HfWSi4 (F222)

This crystal was modelled from TiWSi4 (F222; itself made from TiSi2 by substitution) by replacing Ti by Hf.

Structure relaxed by PBEsol in a DFT program. Relaxed separately: the machine-learned potential PET-MAD-S 1.6 and r2SCAN.

Computing times, on virtual CPUs of a shared Intel Xeon (Granite Rapids) server
Method | k-points | One run
PBEsol | 10×10×10 | 2.2 min on 1 CPU
r2SCAN | 10×10×10 | 2.4 min on 1 CPU
PET-MAD-S 1.6 | n/a | under 1 s on 1 CPU
One run is the wall time to compute the 6-atom cell from scratch, at fixed geometry with those k-points, plus any analysis of its bands, orbitals and charges, which differs between methods.

The density of states is a broadened average over interpolated bands, and can be 20% or more from the value at the Fermi level itself.

Formation energy (eV/atom): PBEsol gives −0.464, PET-MAD-S 1.6 gives −0.296, r2SCAN gives −0.324
Volume per atom (Å³): PBEsol gives 14.47, PET-MAD-S 1.6 gives 14.50, r2SCAN gives 14.72
Bulk modulus (GPa): PET-MAD-S 1.6 gives 157
Density of states at E_F (states/eV per atom): PBEsol gives 0.28, r2SCAN gives 0.19

It has no band gap in PBEsol, and the states at the Fermi level are mainly W d and Hf d.

At 0 K, PET-MAD-S 1.6 finds no imaginary vibration in a supercell of 48 atoms.

The crystal is orthorhombic (F222). Its primitive cell in POSCAR format:
HfWSi4
1.0
0 4.2102 4.317
2.3887 0 4.317
2.3887 4.2102 0
Si Hf W
4 1 1
Direct
0.8473 0.1527 0.8473
0.1527 0.8473 0.1527
0.0985 0.4015 0.0985
0.4015 0.0985 0.4015
0.75 0.75 0.75
0.5 0.5 0.5